Relaxed structures: HfTiSiGe

In HfTiSiGe, every Ti atom was replaced by V or Zr. Each began in the structure of HfTiSiGe, and the atoms and the lattice relaxed within its symmetry.

HfTiSiGe (Pm), relaxed in PBEsol (VASP):
{"group": "Pm", "cell": {"a": 4.578, "b": 3.767, "c": 7.57, "beta": 95.26}, "sites": [["Ge", "1a", 0.4543, 0, 0.7615], ["Ge", "1b", 0.9522, 0.5, 0.7623], ["Hf", "1a", 0.9522, 0, 0.4926], ["Hf", "1b", 0.4519, 0.5, 0.4913], ["Si", "1a", 0.4494, 0, 0.237], ["Si", "1b", 0.943, 0.5, 0.2384], ["Ti", "1a", 0.9459, 0, 0.0091], ["Ti", "1b", 0.4452, 0.5, 0.0077]]}

HfTiSiGe (Pm), relaxed in TPSS (VASP):
{"group": "Pm", "cell": {"a": 4.586, "b": 3.791, "c": 7.6, "beta": 94.28}, "sites": [["Ge", "1a", 0.4527, 0, 0.7616], ["Ge", "1b", 0.9518, 0.5, 0.7619], ["Hf", "1a", 0.953, 0, 0.4909], ["Hf", "1b", 0.4529, 0.5, 0.4901], ["Si", "1a", 0.4492, 0, 0.2376], ["Si", "1b", 0.9448, 0.5, 0.2384], ["Ti", "1a", 0.945, 0, 0.0101], ["Ti", "1b", 0.4446, 0.5, 0.0094]]}

HfZrSiGe (Pm), relaxed in PBEsol (VASP):
{"group": "Pm", "cell": {"a": 5.293, "b": 3.771, "c": 7.474, "beta": 110.46}, "sites": [["Ge", "1a", 0.5223, 0, 0.7031], ["Ge", "1b", 0.8739, 0.5, 0.7925], ["Hf", "1a", 0.9829, 0, 0.5646], ["Hf", "1b", 0.4046, 0.5, 0.4211], ["Si", "1a", 0.5429, 0, 0.213], ["Si", "1b", 0.8579, 0.5, 0.2915], ["Zr", "1a", 0.9935, 0, 0.08], ["Zr", "1b", 0.4161, 0.5, 0.9343]]}

HfZrSiGe (Pm), relaxed in TPSS (VASP):
{"group": "Pm", "cell": {"a": 5.318, "b": 3.79, "c": 7.514, "beta": 110.42}, "sites": [["Ge", "1a", 0.5216, 0, 0.7029], ["Ge", "1b", 0.8746, 0.5, 0.7927], ["Hf", "1a", 0.9819, 0, 0.5632], ["Hf", "1b", 0.4044, 0.5, 0.4201], ["Si", "1a", 0.5445, 0, 0.2134], ["Si", "1b", 0.8564, 0.5, 0.2912], ["Zr", "1a", 0.9937, 0, 0.081], ["Zr", "1b", 0.417, 0.5, 0.9355]]}

HfVSiGe (Pm), held on the lattice of HfTiSiGe, relaxed in PBEsol (VASP):
{"group": "Pm", "cell": {"a": 4.578, "b": 3.767, "c": 7.571, "beta": 95.25}, "sites": [["Ge", "1a", 0.4753, 0, 0.7692], ["Ge", "1b", 0.9751, 0.5, 0.7692], ["Hf", "1a", 0.9485, 0, 0.4896], ["Hf", "1b", 0.4485, 0.5, 0.4896], ["Si", "1a", 0.4487, 0, 0.2279], ["Si", "1b", 0.9484, 0.5, 0.2279], ["V", "1a", 0.9249, 0, 0.0133], ["V", "1b", 0.4247, 0.5, 0.0133]]}

HfVSiGe (Pm), held on the lattice of HfTiSiGe, relaxed in TPSS (VASP):
{"group": "Pm", "cell": {"a": 4.585, "b": 3.791, "c": 7.6, "beta": 94.23}, "sites": [["Ge", "1a", 0.4669, 0, 0.7699], ["Ge", "1b", 0.9669, 0.5, 0.7698], ["Hf", "1a", 0.9509, 0, 0.488], ["Hf", "1b", 0.4509, 0.5, 0.4881], ["Si", "1a", 0.4505, 0, 0.2286], ["Si", "1b", 0.9503, 0.5, 0.2286], ["V", "1a", 0.9289, 0, 0.0135], ["V", "1b", 0.4286, 0.5, 0.0135]]}
